Monoclinic NaAuTe2 from first principles

NaAuTe2 was built from NaAuSe2 (C2/m) by replacing Se by Te.

Method
VASP relaxed the cell in PBEsol, with PBE PAW potentials (Na_pv, Te, Au), a 520 eV cutoff, Gaussian smearing of 0.1 eV. A copy was also relaxed with the machine-learned potential MACE-MPA-0, r2SCAN (VASP) and optPBE-vdW (VASP).

Computing times, on virtual CPUs of a shared AMD EPYC server
Method | k-points | One run
PBEsol (VASP) | 10×10×6 | 3.8 min on 1 CPU
optPBE-vdW (VASP) | 10×10×6 | 4.5 min on 1 CPU
r2SCAN (VASP) | 10×10×6 | 2.6 min on 4 CPUs
HSE06 (VASP) | 10×10×6 | 48 min on 16 CPUs
MACE-MPA-0 | n/a | under 1 s on 1 CPU
One run is the wall time to compute the 4-atom cell from scratch, at fixed geometry with those k-points, plus any analysis of its bands, orbitals and charges, which differs between methods. HSE06 (VASP) takes its exact exchange from every second k-point along each axis.

The Fermi velocity is from interpolated bands, which at times puts it 10 to 20% too low. optPBE-vdW is a nonlocal van der Waals functional whose exchange was fitted to molecular dimers. The density of states is a broadened average over interpolated bands, and can be 20% or more from the value at the Fermi level itself.

Structure
data_NaAuTe2
_symmetry_space_group_name_H-M 'C2/m'
_symmetry_Int_Tables_number 12
_cell_length_a 10.295
_cell_length_b 4.088
_cell_length_c 6.822
_cell_angle_alpha 90
_cell_angle_beta 119.44
_cell_angle_gamma 90
loop_
_atom_site_label
_atom_site_fract_x
_atom_site_fract_y
_atom_site_fract_z
Na1 0 0 0
Te1 0.3591 0 0.2228
Au1 0 0 0.5

Properties
Property | Method and value
Formation energy (eV/atom) | PBEsol gives −0.388, MACE-MPA-0 gives −0.451, r2SCAN gives −0.506
Volume per atom (Å³) | PBEsol gives 31.25, MACE-MPA-0 gives 33.93, r2SCAN gives 31.72, optPBE-vdW gives 31.92
Bulk modulus (GPa) | MACE-MPA-0 gives 21
Density of states at E_F (states/eV per atom) | PBEsol gives 0.17, r2SCAN gives 0.15, optPBE-vdW gives 0.19
Mean Fermi velocity (10⁵ m/s) | PBEsol gives 8.9, r2SCAN gives 8.7, optPBE-vdW gives 8.0

It has no band gap in PBEsol. It has none in HSE06 either.

Stability
At 0 K, MACE-MPA-0 finds no imaginary vibration in a supercell of 32 atoms.